Relaxed structures: Hg2ZnSSe2

Films of Hg2ZnSSe2 with (010) faces were cut to different thicknesses. Each has the bulk's composition, and bare surfaces. Indices refer to the conventional cell of the ordered crystal (Cm). The in-plane lattice was held at the bulk's, and all atoms relaxed.

The (010) surface of Hg2ZnSSe2 (Cm), 4.2 Å film, relaxed in PBE (Quantum ESPRESSO):
12
Lattice="12.6658 -0.0005 0 -0.023 6.0236 0 0 0 15.114" pbc="T T F"
Se 4.244 1.547 6.243
Se 12.493 1.805 6.249
S 8.575 1.803 6.469
Hg 2.111 2.827 7.128
Hg 6.358 2.79 7.233
Zn 10.498 2.78 7.26
Hg 0.013 5.802 7.881
Zn 4.154 5.792 7.854
Hg 8.432 5.838 7.986
S 2.231 4.815 8.645
Se 10.565 4.559 8.872
Se 6.148 4.817 8.865

The (010) surface of Hg2ZnSSe2 (Cm), 6.3 Å film, relaxed in PBE (Quantum ESPRESSO):
18
Lattice="12.6658 -0.0005 0 -0.023 6.0236 0 0 0 17.2281" pbc="T T F"
Se 12.515 1.623 6.252
Se 4.185 1.378 6.423
S 8.615 1.616 6.384
Hg 6.405 2.676 6.887
Hg 2.074 2.859 6.927
Zn 10.498 2.753 6.968
Zn 4.148 0.169 8.614
Hg 8.469 0.248 8.614
Hg 0.026 0.332 8.614
Se 10.565 4.535 8.614
S 2.17 4.808 8.614
Se 6.21 4.752 8.614
Hg 6.405 2.676 10.341
Zn 10.498 2.753 10.261
Hg 2.074 2.859 10.301
Se 4.185 1.378 10.806
S 8.615 1.616 10.845
Se 12.515 1.623 10.976

The (010) surface of Hg2ZnSSe2 (Cm), 8.5 Å film, relaxed in PBE (Quantum ESPRESSO):
24
Lattice="12.6658 -0.0005 0 -0.023 6.0236 0 0 0 19.3421" pbc="T T F"
Se 12.51 1.716 6.22
Se 4.181 1.388 6.333
S 8.596 1.723 6.363
Hg 6.344 2.692 7.032
Zn 10.503 2.728 7.14
Hg 2.106 2.828 7.081
Hg 0.104 0.034 8.224
Hg 8.452 0.022 8.212
Zn 4.138 0.044 8.384
S 2.208 4.726 8.728
Se 6.192 4.707 8.729
Se 10.557 4.495 8.787
Se 4.236 1.483 10.555
S 8.553 1.714 10.614
Se 12.536 1.695 10.613
Zn 10.459 3.056 10.958
Hg 2.108 3.034 11.13
Hg 6.425 3.045 11.118
Zn 4.158 5.74 12.202
Hg -0.001 5.704 12.31
Hg 8.428 5.84 12.261
Se 10.503 4.4 13.01
S 2.252 4.735 12.979
Se 6.165 4.728 13.122
